Relaxed structures: In2AgSn

Films of In2AgSn with (110) faces were cut to different thicknesses. Each has the bulk's composition, and bare surfaces. Indices refer to the conventional cell of the ordered crystal (P4/mmm). The in-plane lattice was held at the bulk's, and all atoms relaxed.

In2AgSn (P4/mmm), relaxed in PBE (Quantum ESPRESSO):
{"group": "P4/mmm", "cell": {"a": 3.331, "c": 8.815}, "sites": [["Ag", "1a", 0, 0, 0], ["In", "2h", 0.5, 0.5, 0.2205], ["Sn", "1b", 0, 0, 0.5]]}

The (110) surface of In2AgSn (P4/mmm), 4.7 Å film, relaxed in PBE (Quantum ESPRESSO):
8
Lattice="8.8146 0 0 0 4.711 0 0 0 15.3421" pbc="T T F"
In 1.963 0 6.311
In 6.852 0 6.311
Sn 4.407 2.355 6.631
Ag 0 2.355 6.701
Ag 0 0 8.641
Sn 4.407 0 8.711
In 1.963 2.355 9.031
In 6.852 2.355 9.031

The (110) surface of In2AgSn (P4/mmm), 7.0 Å film, relaxed in PBE (Quantum ESPRESSO):
12
Lattice="8.8146 0 0 0 4.711 0 0 0 17.6843" pbc="T T F"
In 1.894 0 6.296
In 6.921 0 6.296
Sn 4.407 2.355 6.48
Ag 0 2.355 6.866
Ag 0 0 8.842
Sn 4.407 0 8.842
In 2.141 2.355 8.842
In 6.674 2.355 8.842
Ag 0 2.355 10.818
Sn 4.407 2.355 11.204
In 1.894 0 11.388
In 6.921 0 11.388

The (110) surface of In2AgSn (P4/mmm), 9.4 Å film, relaxed in PBE (Quantum ESPRESSO):
16
Lattice="8.8146 0 0 0 4.711 0 0 0 20.0264" pbc="T T F"
In 1.848 0 6.241
In 6.966 0 6.241
Sn 4.407 2.355 6.584
Ag 0 2.355 6.749
Sn 4.407 0 8.731
In 2.013 2.355 8.842
In 6.802 2.355 8.842
Ag 0 0 8.888
Ag 0 2.355 11.139
In 2.013 0 11.184
In 6.802 0 11.184
Sn 4.407 2.355 11.296
Ag 0 0 13.277
Sn 4.407 0 13.443
In 1.848 2.355 13.786
In 6.966 2.355 13.786
